Relaxed structures: SnGe3Si10

One point defect at a time was put into SnGe3Si10: Ge vacancy (site 1 of 3); Sn-on-Ge antisite (site 2 of 3); Ge vacancy (site 3 of 3). The perfect cell has 28 atoms. Its lattice was held, and the atoms relaxed.

SnGe3Si10 (Cm), relaxed in PBEsol:
{"group": "Cm", "cell": {"a": 28.05, "b": 3.93, "c": 5.554, "beta": 101.38}, "sites": [["Ge", "2a", 0.0002, 0, 0.5087], ["Ge", "2a", 0.1418, 0, 0.6385], ["Ge", "2a", 0.1434, 0.5, 0.902], ["Si", "2a", 0.0026, 0.5, 0.7603], ["Si", "2a", 0.0703, 0, 0.3182], ["Si", "2a", 0.0717, 0.5, 0.0794], ["Si", "2a", 0.2132, 0, 0.4606], ["Si", "2a", 0.2151, 0.5, 0.2234], ["Si", "2a", 0.2799, 0, 0.7893], ["Si", "2a", 0.2828, 0.5, 0.0289], ["Si", "2a", 0.3567, 0.5, 0.3161], ["Si", "2a", 0.4304, 0.5, 0.1762], ["Si", "2a", 0.4344, 0, 0.9444], ["Sn", "2a", 0.3572, 0, 0.6042]]}

A neutral Ge vacancy (site 1 of 3) in SnGe3Si10 (Cm), 28-atom cell, relaxed in PBEsol:
27
Lattice="-1.0979 3.93 5.4443 1.0978 3.9302 -5.4444 -14.0248 -1.965 -0.0055" pbc="T T T"
Si -0.581 3.926 -4.571
Si -2.954 3.927 -3.817
Si -12.566 1.95 -3.017
Si -7.65 1.971 -2.923
Sn -3.529 1.987 -2.192
Ge -10.045 1.974 -1.997
Si -13.461 0.134 -1.473
Si -13.45 3.779 -1.474
Si -5.981 1.968 -1.193
Si -5.861 5.894 -1.182
Ge -9.973 -0.035 -0.467
Ge -10.018 3.981 -0.463
Si -1.587 2.024 -0.439
Si -1.556 5.827 -0.432
Si -6.117 3.937 0.149
Si -5.996 -0.003 0.171
Si -12.201 -0.121 0.527
Si -12.23 4.065 0.536
Si -2.041 3.928 0.915
Si -8.193 -0.011 1.212
Si -8.262 3.946 1.21
Si -12.376 1.967 1.678
Si -4.294 3.931 1.655
Si -8.533 1.965 2.513
Ge -14.507 1.956 2.77
Sn -4.556 1.943 3.255
Ge -10.753 1.967 3.472

A neutral Sn-on-Ge antisite (site 2 of 3) in SnGe3Si10 (Cm), 28-atom cell, relaxed in PBEsol:
28
Lattice="-1.0979 3.93 5.4443 1.0978 3.9302 -5.4444 -14.0248 -1.965 -0.0055" pbc="T T T"
Si -1.061 3.932 -4.485
Si -11.344 1.966 -3.729
Si -3.278 3.932 -3.72
Si -7.414 1.968 -2.933
Ge 0.52 3.937 -2.669
Sn -3.563 1.967 -2.152
Ge -9.636 1.88 -2.059
Si -13.693 0 -1.314
Si 0.264 5.895 -1.32
Si -5.927 1.975 -1.132
Si -5.945 5.885 -1.129
Ge -9.894 0 -0.55
Sn -9.882 3.931 -0.532
Si -1.778 1.965 -0.298
Si -1.827 5.895 -0.301
Si -6.121 0.001 0.154
Si -6.047 3.93 0.177
Si -12.104 0 0.416
Si -12.245 3.929 0.44
Si -2.121 3.928 0.966
Si -8.232 0.001 1.204
Si -8.094 3.929 1.296
Si -12.432 1.963 1.717
Si -4.32 3.928 1.745
Si -8.519 1.962 2.51
Ge -14.581 1.959 2.777
Sn -4.693 1.963 3.288
Ge -10.732 2.051 3.387

A neutral Ge vacancy (site 3 of 3) in SnGe3Si10 (Cm), 28-atom cell, relaxed in PBEsol:
27
Lattice="-1.0979 3.93 5.4443 1.0978 3.9302 -5.4444 -14.0248 -1.965 -0.0055" pbc="T T T"
Si -0.898 3.931 -4.431
Si -3.218 3.936 -3.734
Si -10.68 1.967 -3.606
Si -8.089 1.971 -2.985
Ge -13.121 1.967 -2.636
Sn -3.785 1.97 -2.144
Si -13.643 -0.008 -1.272
Si -13.586 3.941 -1.262
Si -6.323 1.965 -1.209
Si -5.977 5.898 -1.146
Ge -9.831 0.25 -0.715
Ge -9.824 3.655 -0.727
Si -1.824 1.974 -0.338
Si -1.723 5.887 -0.3
Si -6.189 -0.008 0.193
Si -6.245 3.943 0.177
Si -11.972 0.016 0.432
Si -11.938 3.913 0.438
Si -2.16 3.931 0.985
Si -8.359 -0.013 1.215
Si -8.388 3.949 1.211
Si -12.349 1.965 1.734
Si -4.423 3.927 1.697
Si -8.589 1.968 2.498
Ge -14.542 1.964 2.771
Sn -4.671 1.966 3.331
Ge -10.754 1.956 3.538
